Relaxed structures: NiCO3

In NiCO3, one Ni atom in 8 was replaced by Cr or Zn. All runs used one cell of 40 atoms, in which the atoms and the lattice relaxed.

Cr substituting for Ni in NiCO3 (R-3c), 1 in 8, spin-polarized, relaxed in r2SCAN (VASP):
{"group": "R-3", "cell": {"a": 9.223, "c": 14.696}, "sites": [["C", "6c", 0, 0, 0.2506], ["C", "18f", 0.0019, 0.5003, 0.25], ["Cr", "3a", 0, 0, 0], ["Ni", "3b", 0, 0, 0.5], ["Ni", "9d", 0, 0.5, 0.5], ["Ni", "9e", 0, 0.5, 0], ["O", "18f", 0.0003, 0.8602, 0.2504], ["O", "18f", 0.001, 0.3603, 0.2502], ["O", "18f", 0.0262, 0.8336, 0.5832], ["O", "18f", 0.0279, 0.1945, 0.083]]}

Cr substituting for Ni in NiCO3 (R-3c), 1 in 8, spin-polarized, relaxed in PBEsol (VASP):
{"group": "R-3", "cell": {"a": 9.168, "c": 14.538}, "sites": [["C", "6c", 0, 0, 0.2491], ["C", "18f", 0.0006, 0.4978, 0.2515], ["Cr", "3a", 0, 0, 0], ["Ni", "3b", 0, 0, 0.5], ["Ni", "9d", 0, 0.5, 0.5], ["Ni", "9e", 0, 0.5, 0], ["O", "18f", 0.0005, 0.859, 0.2489], ["O", "18f", 0.0008, 0.3574, 0.2493], ["O", "18f", 0.0271, 0.8331, 0.5837], ["O", "18f", 0.0274, 0.1906, 0.0787]]}

Zn substituting for Ni in NiCO3 (R-3c), 1 in 8, spin-polarized, relaxed in r2SCAN (VASP):
{"group": "R-3", "cell": {"a": 9.211, "c": 14.662}, "sites": [["C", "6c", 0, 0, 0.2503], ["C", "18f", 0.0014, 0.5011, 0.2494], ["Ni", "3b", 0, 0, 0.5], ["Ni", "9d", 0, 0.5, 0.5], ["Ni", "9e", 0, 0.5, 0], ["O", "18f", 0.0002, 0.1402, 0.7497], ["O", "18f", 0.0003, 0.3605, 0.2501], ["O", "18f", 0.0258, 0.834, 0.5834], ["O", "18f", 0.0269, 0.1949, 0.085], ["Zn", "3a", 0, 0, 0]]}

Zn substituting for Ni in NiCO3 (R-3c), 1 in 8, spin-polarized, relaxed in PBEsol (VASP):
{"group": "R-3", "cell": {"a": 9.174, "c": 14.526}, "sites": [["C", "6c", 0, 0, 0.2504], ["C", "18f", 0.002, 0.5016, 0.2493], ["Ni", "3b", 0, 0, 0.5], ["Ni", "9d", 0, 0.5, 0.5], ["Ni", "9e", 0, 0.5, 0], ["O", "18f", 0.0002, 0.1412, 0.7496], ["O", "18f", 0.0005, 0.3596, 0.2502], ["O", "18f", 0.0245, 0.8345, 0.5835], ["O", "18f", 0.0261, 0.1947, 0.0855], ["Zn", "3a", 0, 0, 0]]}
